Monoclinic Bi3SbTe6 from first principles

The starting structure is a calculated one from the Alexandria database (agm003578578).

The DFT code relaxed the cell in PBEsol, with the DFT code's soft PAW datasets, plane waves to 420 eV, Gaussian smearing of 0.02 eV. That geometry also served for the hybrid HSE06. A copy was also relaxed with the machine-learned potential MACE-MPA-0.

Computing times, on virtual CPUs of a shared AMD EPYC server
Method | k-points | One run
PBEsol | 2×5×2 | 58 s on 2 CPUs
r2SCAN | 2×5×2 | 45 s on 2 CPUs
HSE06 | 2×4×2 | 72 s on 6 CPUs
HISS | 2×4×2 | 74 s on 6 CPUs
MACE-MPA-0 | n/a | under 1 s on 1 CPU
One run is the wall time to compute the 20-atom cell from scratch, at fixed geometry with those k-points, plus any analysis of its bands, orbitals and charges, which differs between methods. Semilocal runs correct the energies, forces and stresses of HSE06 and HISS for a coarse k-mesh, and a single run's time leaves them out.

Spin-orbit coupling is left out of the properties listed below, though the crystal holds Bi, Sb and Te. The HSE06 k-mesh is coarse, which can put its gap about 0.1 eV off.

Property | PBEsol | HSE06 | MACE-MPA-0
Band gap (eV) | 0.50 | 0.94 | n/a
Formation energy (eV/atom) | −0.146 | n/a | −0.202
Volume per atom (Å³) | 34.16 | n/a | 37.25
Bulk modulus (GPa) | 28 | n/a | 17
Harmonic-mean electron mass (m_e) | 0.130 | 0.162 | n/a

In PBEsol the gap is indirect; the valence edge is mainly Te p.

At 0 K, PBEsol finds no imaginary vibration at the zone centre.

data_Bi3SbTe6
_symmetry_space_group_name_H-M 'P21/m'
_symmetry_Int_Tables_number 11
_cell_length_a 12.837
_cell_length_b 4.319
_cell_length_c 13.04
_cell_angle_alpha 90
_cell_angle_beta 109.11
_cell_angle_gamma 90
loop_
_atom_site_label
_atom_site_fract_x
_atom_site_fract_y
_atom_site_fract_z
Sb1 0.1843 0.25 0.9798
Te1 0.9765 0.25 0.1161
Te2 0.2332 0.75 0.2521
Te3 0.3846 0.75 0.0725
Te4 0.5702 0.25 0.3904
Te5 0.2435 0.25 0.7864
Te6 0.1316 0.25 0.495
Bi1 0.0425 0.75 0.3314
Bi2 0.5766 0.25 0.1439
Bi3 0.3453 0.25 0.429

Sb has 5 Te at 2.86 to 3.27 Å.